Relaxed structures: GeSi3O8

Biaxial strain was applied to GeSi3O8 in the (001) plane. Positive strain is tensile. Indices refer to the conventional cell of the ordered crystal (C2). On the tetragonal axes of the simpler crystal in which Si and Ge aren't told apart, (001) is of the type {001}. The atoms and the rest of the lattice relaxed, so that the only stress is the imposed one.

GeSi3O8 (C2), -2.4% biaxial strain in the (001) plane, relaxed in r2SCAN (VASP):
{"group": "C2", "cell": {"a": 6.898, "b": 6.893, "c": 6.913, "beta": 90.13}, "sites": [["Ge", "2b", 0, 0.1849, 0.5], ["O", "4c", 0.041, 0.3187, 0.2908], ["O", "4c", 0.0555, 0.6874, 0.1862], ["O", "4c", 0.1793, 0.953, 0.9364], ["O", "4c", 0.198, 0.0388, 0.5548], ["Si", "2a", 0, 0.8178, 0], ["Si", "4c", 0.1829, 0.5006, 0.246]]}

GeSi3O8 (C2), -2.4% biaxial strain in the (001) plane, relaxed in PBEsol (VASP):
{"group": "C2", "cell": {"a": 6.945, "b": 6.939, "c": 6.99, "beta": 90.18}, "sites": [["Ge", "2b", 0, 0.188, 0.5], ["O", "4c", 0.0431, 0.32, 0.2925], ["O", "4c", 0.0582, 0.686, 0.185], ["O", "4c", 0.1777, 0.9508, 0.9347], ["O", "4c", 0.1961, 0.0411, 0.5553], ["Si", "2a", 0, 0.8149, 0], ["Si", "4c", 0.186, 0.5006, 0.2466]]}

GeSi3O8 (C2), -2.4% biaxial strain in the (001) plane, relaxed in SCAN (VASP):
{"group": "C2", "cell": {"a": 6.853, "b": 6.84, "c": 6.886, "beta": 90.13}, "sites": [["Ge", "2b", 0, 0.1825, 0.5], ["O", "4c", 0.0374, 0.3168, 0.2867], ["O", "4c", 0.0528, 0.6898, 0.1875], ["O", "4c", 0.181, 0.9564, 0.9379], ["O", "4c", 0.2017, 0.0346, 0.5533], ["Si", "2a", 0, 0.8208, 0], ["Si", "4c", 0.18, 0.5007, 0.2453]]}

GeSi3O8 (C2), -1.2% biaxial strain in the (001) plane, relaxed in r2SCAN (VASP):
{"group": "C2", "cell": {"a": 6.983, "b": 6.978, "c": 6.922, "beta": 90.2}, "sites": [["Ge", "2b", 0, 0.1888, 0.5], ["O", "4c", 0.0454, 0.3225, 0.2934], ["O", "4c", 0.0616, 0.6841, 0.1831], ["O", "4c", 0.1751, 0.9479, 0.9324], ["O", "4c", 0.1948, 0.0437, 0.5558], ["Si", "2a", 0, 0.8137, 0], ["Si", "4c", 0.1871, 0.5005, 0.2465]]}

GeSi3O8 (C2), -1.2% biaxial strain in the (001) plane, relaxed in PBEsol (VASP):
{"group": "C2", "cell": {"a": 7.03, "b": 7.024, "c": 6.999, "beta": 90.22}, "sites": [["Ge", "2b", 0, 0.1917, 0.5], ["O", "4c", 0.0475, 0.3239, 0.2952], ["O", "4c", 0.0643, 0.6826, 0.1818], ["O", "4c", 0.1734, 0.9456, 0.9306], ["O", "4c", 0.1931, 0.0461, 0.5563], ["Si", "2a", 0, 0.8108, 0], ["Si", "4c", 0.1901, 0.5005, 0.2472]]}

GeSi3O8 (C2), -1.2% biaxial strain in the (001) plane, relaxed in SCAN (VASP):
{"group": "C2", "cell": {"a": 6.937, "b": 6.924, "c": 6.882, "beta": 90.18}, "sites": [["Ge", "2b", 0, 0.1857, 0.5], ["O", "4c", 0.0414, 0.3205, 0.289], ["O", "4c", 0.0586, 0.6867, 0.185], ["O", "4c", 0.177, 0.9518, 0.9344], ["O", "4c", 0.1988, 0.0389, 0.5537], ["Si", "2a", 0, 0.8171, 0], ["Si", "4c", 0.1838, 0.5007, 0.2459]]}

GeSi3O8 (C2), +1.2% biaxial strain in the (001) plane, relaxed in r2SCAN (VASP):
{"group": "C2", "cell": {"a": 7.153, "b": 7.148, "c": 6.945, "beta": 90.29}, "sites": [["Ge", "2b", 0, 0.1966, 0.5], ["O", "4c", 0.0541, 0.3304, 0.2991], ["O", "4c", 0.0748, 0.6773, 0.1756], ["O", "4c", 0.166, 0.9374, 0.9229], ["O", "4c", 0.189, 0.0538, 0.5579], ["Si", "2a", 0, 0.8051, 0], ["Si", "4c", 0.1958, 0.5003, 0.2479]]}

GeSi3O8 (C2), +1.2% biaxial strain in the (001) plane, relaxed in PBEsol (VASP):
{"group": "C2", "cell": {"a": 7.201, "b": 7.195, "c": 7.022, "beta": 90.31}, "sites": [["Ge", "2b", 0, 0.1996, 0.5], ["O", "4c", 0.0562, 0.332, 0.3011], ["O", "4c", 0.078, 0.6756, 0.1736], ["O", "4c", 0.1637, 0.9347, 0.9204], ["O", "4c", 0.1874, 0.0567, 0.5585], ["Si", "2a", 0, 0.8021, 0], ["Si", "4c", 0.1989, 0.5002, 0.2486]]}

GeSi3O8 (C2), +1.2% biaxial strain in the (001) plane, relaxed in SCAN (VASP):
{"group": "C2", "cell": {"a": 7.105, "b": 7.092, "c": 6.896, "beta": 90.29}, "sites": [["Ge", "2b", 0, 0.193, 0.5], ["O", "4c", 0.0497, 0.3282, 0.2942], ["O", "4c", 0.0714, 0.6802, 0.1781], ["O", "4c", 0.1681, 0.9416, 0.9253], ["O", "4c", 0.1932, 0.0488, 0.555], ["Si", "2a", 0, 0.8088, 0], ["Si", "4c", 0.1922, 0.5004, 0.2473]]}

GeSi3O8 (C2), +2.4% biaxial strain in the (001) plane, relaxed in r2SCAN (VASP):
{"group": "C2", "cell": {"a": 7.238, "b": 7.232, "c": 6.961, "beta": 90.31}, "sites": [["Ge", "2b", 0, 0.2007, 0.5], ["O", "4c", 0.0584, 0.3346, 0.3023], ["O", "4c", 0.0821, 0.6736, 0.1706], ["O", "4c", 0.1607, 0.9316, 0.9168], ["O", "4c", 0.1865, 0.0596, 0.559], ["Si", "2a", 0, 0.8004, 0], ["Si", "4c", 0.2004, 0.5001, 0.2486]]}

GeSi3O8 (C2), +2.4% biaxial strain in the (001) plane, relaxed in PBEsol (VASP):
{"group": "C2", "cell": {"a": 7.286, "b": 7.28, "c": 7.038, "beta": 90.33}, "sites": [["Ge", "2b", 0, 0.2039, 0.5], ["O", "4c", 0.0606, 0.3364, 0.3044], ["O", "4c", 0.0858, 0.6717, 0.1683], ["O", "4c", 0.1581, 0.9287, 0.9139], ["O", "4c", 0.1847, 0.0626, 0.5598], ["Si", "2a", 0, 0.7972, 0], ["Si", "4c", 0.2037, 0.5, 0.2494]]}

GeSi3O8 (C2), +2.4% biaxial strain in the (001) plane, relaxed in SCAN (VASP):
{"group": "C2", "cell": {"a": 7.19, "b": 7.176, "c": 6.906, "beta": 90.33}, "sites": [["Ge", "2b", 0, 0.1969, 0.5], ["O", "4c", 0.0539, 0.3322, 0.2972], ["O", "4c", 0.0781, 0.6768, 0.1739], ["O", "4c", 0.1634, 0.9362, 0.9202], ["O", "4c", 0.1905, 0.0539, 0.5559], ["Si", "2a", 0, 0.8045, 0], ["Si", "4c", 0.1966, 0.5003, 0.248]]}

GeSi3O8 (C2), +2.4% biaxial strain in the (001) plane, other dimensions held, relaxed in r2SCAN (VASP):
{"group": "C2", "cell": {"a": 7.238, "b": 7.232, "c": 6.937, "beta": 90.24}, "sites": [["Ge", "2b", 0, 0.2, 0.5], ["O", "4c", 0.0579, 0.3343, 0.3017], ["O", "4c", 0.0814, 0.6739, 0.1715], ["O", "4c", 0.1611, 0.9322, 0.9176], ["O", "4c", 0.1868, 0.059, 0.5584], ["Si", "2a", 0, 0.8009, 0], ["Si", "4c", 0.1998, 0.5002, 0.2487]]}

GeSi3O8 (C2), +2.4% biaxial strain in the (001) plane, other dimensions held, relaxed in PBEsol (VASP):
{"group": "C2", "cell": {"a": 7.286, "b": 7.28, "c": 7.011, "beta": 90.27}, "sites": [["Ge", "2b", 0, 0.2031, 0.5], ["O", "4c", 0.0601, 0.336, 0.3037], ["O", "4c", 0.0847, 0.6721, 0.1693], ["O", "4c", 0.1588, 0.9294, 0.9149], ["O", "4c", 0.1851, 0.0619, 0.5591], ["Si", "2a", 0, 0.7978, 0], ["Si", "4c", 0.203, 0.5001, 0.2494]]}

GeSi3O8 (C2), +2.4% biaxial strain in the (001) plane, other dimensions held, relaxed in SCAN (VASP):
{"group": "C2", "cell": {"a": 7.19, "b": 7.176, "c": 6.881, "beta": 90.23}, "sites": [["Ge", "2b", 0, 0.1961, 0.5], ["O", "4c", 0.0534, 0.3319, 0.2966], ["O", "4c", 0.0774, 0.6771, 0.1747], ["O", "4c", 0.1638, 0.9368, 0.9209], ["O", "4c", 0.1908, 0.0534, 0.5552], ["Si", "2a", 0, 0.8049, 0], ["Si", "4c", 0.196, 0.5004, 0.2481]]}
